HfSi4C3Ge2 (R3m)

HfSi4C3Ge2 was built from SnSi4C3Ge2 (R3m; itself made from SiC by substitution) by replacing Sn by Hf.

Structure relaxed by rev-vdW-DF2 in the program VASP.

Computing times, on virtual CPUs of a shared server
Method | k-points | One run
rev-vdW-DF2 (VASP) | 11×11×11 | 2.7 min on 6 CPUs
r2SCAN (VASP) | 11×11×11 | 18 min on 2 CPUs
One run is the wall time to compute the 10-atom cell from scratch, at fixed geometry with those k-points, plus any analysis of its bands, orbitals and charges, which differs between methods.

A machine-learned potential finds that this structure, once disturbed, distorts and gains at least 70 meV per atom. The density of states is a broadened average over interpolated bands, and can be 20% or more from the value at the Fermi level itself. The formation energy's elemental references include diamond-cubic C.

The crystal is trigonal (R3m). Its primitive cell in extended XYZ format, in Å:
10
Lattice="1.5345 2.6579 0 -1.5345 2.6579 0 0 -1.7719 17.5059" pbc="T T T"
C 0 0 0.063
C 0 1.772 15.061
C 0 1.772 2.592
Si 0 3.544 15.647
Si 0 0 7.989
Si 0 3.544 3.213
Si 0 1.772 0.679
Ge 0 0 10.544
Ge 0 3.544 5.718
Hf 0 1.772 12.892

Property | rev-vdW-DF2
Formation energy (eV/atom) | 0.039
Volume per atom (Å³) | 14.28
Density of states at E_F (states/eV per atom) | 0.27

It has no band gap in rev-vdW-DF2.

In rev-vdW-DF2 it is unstable against its elements.